Crystal record: La3Au (P63/mmc)

The starting structure is that of La3Ag (P6_3/mmc), with Ag replaced by Au.

Method
PBEsol: plane-wave DFT (VASP), gave the structure
PET-OMat-S: machine-learned potential, relaxed for itself
r2SCAN: meta-GGA DFT (VASP), at the PBEsol geometry

Computing times, on virtual CPUs of a shared server
Method | k-points | One run
PBEsol (VASP) | 6×6×7 | 3.8 min on 2 CPUs
r2SCAN (VASP) | 6×6×7 | 4.2 min on 4 CPUs
PET-OMat-S | n/a | under 1 s on 1 CPU
One run is the wall time to compute the 8-atom cell from scratch, at fixed geometry with those k-points, plus any analysis of its bands, orbitals and charges, which differs between methods.

A machine-learned potential finds that this structure, once disturbed, distorts and gains at least 117 meV per atom. The density of states is a broadened average over interpolated bands, and can be 20% or more from the value at the Fermi level itself.

Structure
data_La3Au
_symmetry_space_group_name_H-M 'P63/mmc'
_symmetry_Int_Tables_number 194
_cell_length_a 7.143
_cell_length_b 7.143
_cell_length_c 5.107
_cell_angle_alpha 90
_cell_angle_beta 90
_cell_angle_gamma 120
loop_
_atom_site_label
_atom_site_fract_x
_atom_site_fract_y
_atom_site_fract_z
La1 0.1791 0.3582 0.25
Au1 0.6667 0.3333 0.25

Properties
Property | PBEsol | PET-OMat-S | r2SCAN
Formation energy (eV/atom) | −0.275 | −0.270 | n/a
Volume per atom (Å³) | 28.21 | 30.39 | n/a
Density of states at E_F (states/eV per atom) | 1.25 | n/a | 1.10

It has no band gap in PBEsol, and the states at the Fermi level are mainly La d. PBEsol in the program GPAW has no result, as it didn't converge within the allowed steps. LDA in the program GPAW has no result, as it didn't converge within the allowed steps.

Stability
At 0 K, PET-OMat-S finds it unstable, with imaginary vibration at the zone centre (down to 57i cm⁻¹).